Relaxed structures: MgHg3Te4

The amount of Cd in MgHg3Te4 was varied, by putting it in place of one Hg atom (site 2 of 3) in cells of 32 and 16 atoms. In each cell the atoms and the lattice relaxed.

MgHg3Te4 (R3m), relaxed in HISS:
{"group": "R3m", "cell": {"a": 4.604, "c": 44.879}, "sites": [["Hg", "3a", 0, 0, 0.0004], ["Hg", "3a", 0, 0, 0.2499], ["Hg", "3a", 0, 0, 0.4996], ["Mg", "3a", 0, 0, 0.7494], ["Te", "3a", 0, 0, 0.0635], ["Te", "3a", 0, 0, 0.3128], ["Te", "3a", 0, 0, 0.5624], ["Te", "3a", 0, 0, 0.8119]]}

Cd substituting for Hg (site 2 of 3) in MgHg3Te4 (R3m), 8.33% Cd, relaxed in r2SCAN:
{"group": "R3m", "cell": {"a": 9.272, "c": 45.193}, "sites": [["Cd", "3a", 0, 0, 0.5003], ["Hg", "3a", 0, 0, 0.7501], ["Hg", "3a", 0, 0, 0.9992], ["Hg", "9b", 0, 0.5, 0.9993], ["Hg", "9b", 0.0002, 0.5001, 0.5007], ["Hg", "9b", 0.0005, 0.5003, 0.7501], ["Mg", "3a", 0, 0, 0.2508], ["Mg", "9b", 0.1668, 0.3335, 0.5839], ["Te", "3a", 0, 0, 0.1886], ["Te", "3a", 0, 0, 0.4376], ["Te", "3a", 0, 0, 0.6871], ["Te", "3a", 0, 0, 0.9359], ["Te", "9b", 0.0001, 0.5001, 0.6871], ["Te", "9b", 0.0001, 0.5001, 0.4379], ["Te", "9b", 0.0013, 0.5007, 0.1885], ["Te", "9b", 0.1667, 0.3335, 0.2693]]}

Cd substituting for Hg (site 2 of 3) in MgHg3Te4 (R3m), 8.33% Cd, relaxed in PBEsol:
{"group": "R3m", "cell": {"a": 9.2, "c": 44.797}, "sites": [["Cd", "3a", 0, 0, 0.4998], ["Hg", "3a", 0, 0, 0.0006], ["Hg", "3a", 0, 0, 0.2499], ["Hg", "9b", 0.1667, 0.3333, 0.3338], ["Hg", "9b", 0.1667, 0.3335, 0.8327], ["Hg", "9b", 0.1669, 0.3338, 0.5832], ["Mg", "3a", 0, 0, 0.7493], ["Mg", "9b", 0.0001, 0.5001, 0.7495], ["Te", "3a", 0, 0, 0.0637], ["Te", "3a", 0, 0, 0.3128], ["Te", "3a", 0, 0, 0.5625], ["Te", "3a", 0, 0, 0.8118], ["Te", "9b", 0.0001, 0.5001, 0.0637], ["Te", "9b", 0.1667, 0.3334, 0.8956], ["Te", "9b", 0.1667, 0.3335, 0.6461], ["Te", "9b", 0.1673, 0.3346, 0.1453]]}

Cd substituting for Hg (site 2 of 3) in MgHg3Te4 (R3m), 8.33% Cd, relaxed in HSE06:
{"group": "R3m", "cell": {"a": 9.261, "c": 45.158}, "sites": [["Cd", "3a", 0, 0, 0.0003], ["Hg", "3a", 0, 0, 0.2501], ["Hg", "3a", 0, 0, 0.4993], ["Hg", "9b", 0, 0.5, 0.4994], ["Hg", "9b", 0.0002, 0.5001, 0.0006], ["Hg", "9b", 0.0004, 0.5002, 0.2501], ["Mg", "3a", 0, 0, 0.7506], ["Mg", "9b", 0.1668, 0.3335, 0.0839], ["Te", "3a", 0, 0, 0.1872], ["Te", "3a", 0, 0, 0.4362], ["Te", "3a", 0, 0, 0.6884], ["Te", "3a", 0, 0, 0.9375], ["Te", "9b", 0.0001, 0.5, 0.9378], ["Te", "9b", 0.0001, 0.5001, 0.1871], ["Te", "9b", 0.0006, 0.5003, 0.6884], ["Te", "9b", 0.1667, 0.3334, 0.7695]]}

Cd substituting for Hg (site 2 of 3) in MgHg3Te4 (R3m), 8.33% Cd, relaxed in HISS:
{"group": "R3m", "cell": {"a": 9.207, "c": 44.908}, "sites": [["Cd", "3a", 0, 0, 0.4999], ["Hg", "3a", 0, 0, 0.0005], ["Hg", "3a", 0, 0, 0.2499], ["Hg", "9b", 0, 0.5, 0.0004], ["Hg", "9b", 0.1668, 0.3335, 0.8329], ["Hg", "9b", 0.1669, 0.3338, 0.5833], ["Mg", "3a", 0, 0, 0.7494], ["Mg", "9b", 0.0003, 0.5001, 0.7495], ["Te", "3a", 0, 0, 0.0635], ["Te", "3a", 0, 0, 0.3128], ["Te", "3a", 0, 0, 0.5626], ["Te", "3a", 0, 0, 0.8118], ["Te", "9b", 0.0001, 0.5, 0.0635], ["Te", "9b", 0.1667, 0.3334, 0.8957], ["Te", "9b", 0.1667, 0.3334, 0.6461], ["Te", "9b", 0.1668, 0.3337, 0.1452]]}

Cd substituting for Hg (site 2 of 3) in MgHg3Te4 (R3m), 16.7% Cd, relaxed in r2SCAN:
16
Lattice="4.6359 0 0 -2.318 -4.0148 0 0 -2.6766 -30.1196" pbc="T T T"
Te 0 -5.353 -29.193
Hg 0 -5.353 -26.351
Te 2.318 -4.015 -25.398
Cd 2.318 -4.015 -22.56
Te 0 -2.677 -21.61
Mg 0 -2.677 -18.802
Te 0 -5.353 -17.956
Hg 0 -5.353 -15.095
Te 2.318 -4.015 -14.136
Hg 2.318 -4.015 -11.289
Te 0 -2.677 -10.339
Hg 0 -2.677 -7.5
Te 2.318 -1.338 -6.541
Mg 2.318 -1.338 -3.733
Te 2.318 -4.015 -2.892
Hg 2.318 -4.015 -0.031

Cd substituting for Hg (site 2 of 3) in MgHg3Te4 (R3m), 16.7% Cd, relaxed in PBEsol:
16
Lattice="4.5997 0 0 -2.2998 -3.9834 0 0 -2.6556 -29.8462" pbc="T T T"
Te 0 -5.311 -28.923
Hg 0 -5.311 -26.106
Te 2.3 -3.983 -25.173
Cd 2.3 -3.983 -22.364
Te 0 -2.656 -21.434
Mg 0 -2.656 -18.638
Te 0 -5.311 -17.78
Hg 0 -5.311 -14.95
Te 2.3 -3.983 -14.005
Hg 2.3 -3.983 -11.186
Te 0 -2.656 -10.249
Hg 0 -2.656 -7.435
Te 2.3 -1.328 -6.499
Mg 2.3 -1.328 -3.7
Te 2.3 -3.983 -2.849
Hg 2.3 -3.983 -0.017

Cd substituting for Hg (site 2 of 3) in MgHg3Te4 (R3m), 16.7% Cd, relaxed in HSE06:
16
Lattice="4.6301 0 0 -2.315 -4.0098 0 0 -2.6732 -30.1102" pbc="T T T"
Te 0 -5.346 -29.188
Hg 0 -5.346 -26.348
Te 2.315 -4.01 -25.399
Cd 2.315 -4.01 -22.556
Te 0 -2.673 -21.599
Mg 0 -2.673 -18.794
Te 0 -5.346 -17.934
Hg 0 -5.346 -15.083
Te 2.315 -4.01 -14.129
Hg 2.315 -4.01 -11.285
Te 0 -2.673 -10.339
Hg 0 -2.673 -7.501
Te 2.315 -1.337 -6.547
Mg 2.315 -1.337 -3.738
Te 2.315 -4.01 -2.882
Hg 2.315 -4.01 -0.031

Cd substituting for Hg (site 2 of 3) in MgHg3Te4 (R3m), 16.7% Cd, relaxed in HISS:
16
Lattice="4.603 0 0 -2.3015 -3.9863 0 0 -2.6576 -29.9493" pbc="T T T"
Te 0 -5.315 -29.032
Hg 0 -5.315 -26.21
Te 2.302 -3.986 -25.271
Cd 2.302 -3.986 -22.445
Te 0 -2.658 -21.491
Mg 0 -2.658 -18.691
Te 0 -5.315 -17.822
Hg 0 -5.315 -14.991
Te 2.302 -3.986 -14.049
Hg 2.302 -3.986 -11.223
Te 0 -2.658 -10.288
Hg 0 -2.658 -7.47
Te 2.302 -1.329 -6.524
Mg 2.302 -1.329 -3.72
Te 2.302 -3.986 -2.856
Hg 2.302 -3.986 -0.023
